Computed properties of Li2Fe2PAs (P4mm)

The starting structure is that of LiFeP (P4/nmm), with 1/2 of the P replaced by As in one ordered arrangement.

Method
PBEsol: plane-wave DFT (GPAW), gave the structure
PET-OMat-S: machine-learned potential, relaxed for itself

Computing times, on virtual CPUs of a shared server
Method | k-points | One run
PBEsol (GPAW) | 9×9×6 | 88 s on 2 CPUs
rSCAN (VASP) | 9×9×6 | not given
PET-OMat-S | n/a | under 1 s on 1 CPU
One run is the wall time to compute the 6-atom cell from scratch, at fixed geometry with those k-points, plus any analysis of its bands, orbitals and charges, which differs between methods.

The density of states is a broadened average over interpolated bands, and can be 20% or more from the value at the Fermi level itself. The properties listed below are for a state with no moment on Fe. The formation energy's elemental references include orthorhombic P.

Structure
data_Li2Fe2PAs
_symmetry_space_group_name_H-M 'P4mm'
_symmetry_Int_Tables_number 99
_cell_length_a 3.702
_cell_length_b 3.702
_cell_length_c 5.986
_cell_angle_alpha 90
_cell_angle_beta 90
_cell_angle_gamma 90
loop_
_atom_site_label
_atom_site_fract_x
_atom_site_fract_y
_atom_site_fract_z
Li1 0 0 0.6611
Li2 0.5 0.5 0.3443
P1 0.5 0.5 0.7921
Fe1 0 0.5 0.9897
As1 0 0 0.2231

Properties
Property | Method and value
Formation energy (eV/atom) | PBEsol gives −0.575, PET-OMat-S gives −0.545
Bulk modulus (GPa) | PBEsol gives 77, PET-OMat-S gives 67
Density of states within 0.4 eV of E_F (states/eV per atom) | PBEsol gives 0.55
Shear modulus (GPa) | PBEsol gives 48, PET-OMat-S gives 39

Stability
At 0 K, PBEsol finds no imaginary vibration at the zone centre.